Crystal record: Ba2CdH6 (I4/mmm)

The starting structure is a calculated one, made by putting other elements into a structure from the Materials Project or the Crystallography Open Database and relaxing it with the learned potential PET-OMat.

How was it computed?
VASP relaxed the cell in r2SCAN, with PBE PAW potentials (H, Cd, Ba_sv_GW), a 520 eV cutoff, Gaussian smearing of 0.1 eV. That geometry also served for the hybrid HSE06 (VASP). A copy was also relaxed with PBEsol (GPAW).

Computing times, on virtual CPUs of a shared Intel Xeon server
Method | k-points | One run
r2SCAN (VASP) | 8×8×8 | not given
r2SCAN (GPAW) | 8×8×8 | 5.8 min on 8 CPUs
PBEsol (GPAW) | 8×8×8 | 3.6 min on 2 CPUs
SCAN+rVV10 (VASP) | 8×8×8 | not given
MS2 (VASP) | 8×8×8 | not given
HSE06 (VASP) | 8×8×8 | not given
TPSSh (VASP) | 4×4×4 | not given
RPA@r2SCAN (VASP) | n/a | not given
One run is the wall time to compute the 9-atom cell from scratch, at fixed geometry with those k-points, plus any analysis of its bands, orbitals and charges, which differs between methods. HSE06 (VASP) takes its exact exchange from every second k-point along each axis. Semilocal runs correct the energies, forces and stresses of TPSSh (VASP) for a coarse k-mesh, and a single run's time leaves them out. The RPA's time for a cell covers about twenty starts of its program, on the primitive cell and several k-meshes, which count as one run.

Where are the atoms?
The crystal is tetragonal (I4/mmm). Its primitive cell in POSCAR format:
Ba2CdH6
1.0
0 -4.2303 0
-4.2303 0 0
2.1152 -2.1152 -7.4622
H Cd Ba
6 1 2
Direct
0.5 0 0
0 0.5 0
0.75 0.75 0.5
0.25 0.25 0.5
0.1258 0.8742 0.7484
0.8742 0.1258 0.2516
0 0 0
0.3514 0.6486 0.2973
0.6486 0.3514 0.7027

Ba has 4 H at 2.60 Å; Cd has 6 H at 1.88 to 2.12 Å.

What does the calculation predict?
Property | r2SCAN | HSE06 | PBEsol
Band gap (eV) | 1.73 | 2.22 | 1.06
Formation energy (eV/atom) | −0.428 | n/a | −0.377
Volume per atom (Å³) | 14.84 | n/a | 14.17
Harmonic-mean electron mass (m_e) | 0.468 | n/a | 0.428
Harmonic-mean hole mass (m_e) | n/a | n/a | 0.24

In r2SCAN the gap is indirect; the valence edge is mainly H s and Cd d.

What is known of its stability?
At 0 K, local-orbital WC in the program SIESTA finds no imaginary vibration at the zone centre, though the machine-learned potential SevenNet-l3i5 finds it unstable, with imaginary vibration at the zone centre (down to 73i cm⁻¹). The RPA's numerical error is about 5 meV per atom in a crystal with a clear gap and 15 in one without, or at times three times that, so it doesn't resolve smaller differences. In RPA@r2SCAN (VASP), at the r2SCAN geometry, this crystal's formation energy from the elements is −0.378 eV/atom.